Relaxed structures: CuAuSn

The outermost plane of Sn on both faces of a (001) film of CuAuSn was replaced by Si, In or Sb. The film has 12 atoms in its cell. They relaxed, at the in-plane lattice that an earlier step gave it.

A (001) film of CuAuSn, about 13 Å thick, relaxed in PBE (GPAW):
12
Lattice="4.167 0 0 0 4.167 0 0 0 23.5025" pbc="T T F"
Sn 0 0 6.447
Au 2.084 2.084 6.789
Cu 2.084 0 8.491
Cu 0 2.084 8.491
Au 2.084 2.084 10.261
Sn 0 0 10.429
Sn 2.084 2.084 13.074
Au 0 0 13.241
Cu 2.084 0 15.011
Cu 0 2.084 15.011
Au 0 0 16.714
Sn 2.084 2.084 17.055

A (001) film of CuAuSn, about 13 Å thick, with Si for the outermost Sn, relaxed in PBE (GPAW):
12
Lattice="4.167 0 0 0 4.167 0 0 0 23.583" pbc="T T F"
Au 2.084 2.084 6.812
Si 0 0 7.026
Cu 2.084 0 8.449
Cu 0 2.084 8.449
Au 2.084 2.084 10.23
Sn 0 0 10.494
Sn 2.084 2.084 13.089
Au 0 0 13.353
Cu 2.084 0 15.134
Cu 0 2.084 15.134
Si 2.084 2.084 16.557
Au 0 0 16.772

A (001) film of CuAuSn, about 13 Å thick, with In for the outermost Sn, relaxed in PBE (GPAW):
12
Lattice="4.167 0 0 0 4.167 0 0 0 23.583" pbc="T T F"
In 0 0 6.533
Au 2.084 2.084 6.821
Cu 2.084 0 8.547
Cu 0 2.084 8.547
Au 2.084 2.084 10.272
Sn 0 0 10.522
Sn 2.084 2.084 13.061
Au 0 0 13.311
Cu 2.084 0 15.036
Cu 0 2.084 15.036
Au 0 0 16.762
In 2.084 2.084 17.05

A (001) film of CuAuSn, about 13 Å thick, with Sb for the outermost Sn, relaxed in PBE (GPAW):
12
Lattice="4.167 0 0 0 4.167 0 0 0 23.583" pbc="T T F"
Sb 0 0 6.447
Au 2.084 2.084 6.825
Cu 2.084 0 8.497
Cu 0 2.084 8.497
Au 2.084 2.084 10.261
Sn 0 0 10.507
Sn 2.084 2.084 13.076
Au 0 0 13.322
Cu 2.084 0 15.086
Cu 0 2.084 15.086
Au 0 0 16.758
Sb 2.084 2.084 17.136
